Relaxed structures: RbHgBiF6

In RbHgBiF6, every Hg atom was replaced by Zn or Cd. Each began in the structure of RbHgBiF6, and the atoms and the lattice relaxed within its symmetry.

RbHgBiF6 (P312), relaxed in PBEsol (our DFT code) (doubtful: two programs disagree under PBEsol):
{"group": "P312", "cell": {"a": 6.211, "c": 5.709}, "sites": [["Bi", "1d", "1/3", "2/3", 0.5], ["F", "6l", 0.0061, 0.3754, 0.7074], ["Hg", "1f", "2/3", "1/3", 0.5], ["Rb", "1a", 0, 0, 0]]}

RbHgBiF6 (P312), relaxed in mBEEF (VASP):
{"group": "P312", "cell": {"a": 6.311, "c": 5.485}, "sites": [["Bi", "1d", "1/3", "2/3", 0.5], ["F", "6l", 0.008, 0.3786, 0.7131], ["Hg", "1f", "2/3", "1/3", 0.5], ["Rb", "1a", 0, 0, 0]]}

RbZnBiF6 (P312), relaxed in PBEsol (our DFT code) (doubtful: two programs disagree under PBEsol):
{"group": "P312", "cell": {"a": 5.814, "c": 5.909}, "sites": [["Bi", "1d", "1/3", "2/3", 0.5], ["F", "6l", 0.3924, 0.0277, 0.6954], ["Rb", "1a", 0, 0, 0], ["Zn", "1f", "2/3", "1/3", 0.5]]}

RbCdBiF6 (P312), relaxed in PBEsol (our DFT code) (doubtful: two programs disagree under PBEsol):
{"group": "P312", "cell": {"a": 6.104, "c": 5.772}, "sites": [["Bi", "1d", "1/3", "2/3", 0.5], ["Cd", "1f", "2/3", "1/3", 0.5], ["F", "6l", 0.3765, 0.0031, 0.7046], ["Rb", "1a", 0, 0, 0]]}

RbCdBiF6 (P312), relaxed in mBEEF (VASP):
{"group": "P312", "cell": {"a": 6.2, "c": 5.592}, "sites": [["Bi", "1d", "1/3", "2/3", 0.5], ["Cd", "1f", "2/3", "1/3", 0.5], ["F", "6l", 0.377, 0.0006, 0.7091], ["Rb", "1a", 0, 0, 0]]}

RbCdBiF6 (P312), held on the lattice of RbHgBiF6, relaxed in r2SCAN (our DFT code) (doubtful: two programs disagree under PBEsol):
{"group": "P312", "cell": {"a": 6.253, "c": 5.599}, "sites": [["Bi", "1d", "1/3", "2/3", 0.5], ["Cd", "1f", "2/3", "1/3", 0.5], ["F", "6l", 0.3795, 0.0024, 0.7045], ["Rb", "1a", 0, 0, 0]]}

RbCdBiF6 (P312), held on the lattice of RbHgBiF6, relaxed in PBEsol (our DFT code) (doubtful: two programs disagree under PBEsol):
{"group": "P312", "cell": {"a": 6.211, "c": 5.709}, "sites": [["Bi", "1d", "1/3", "2/3", 0.5], ["Cd", "1f", "2/3", "1/3", 0.5], ["F", "6l", 0.3788, 0.0024, 0.7026], ["Rb", "1a", 0, 0, 0]]}
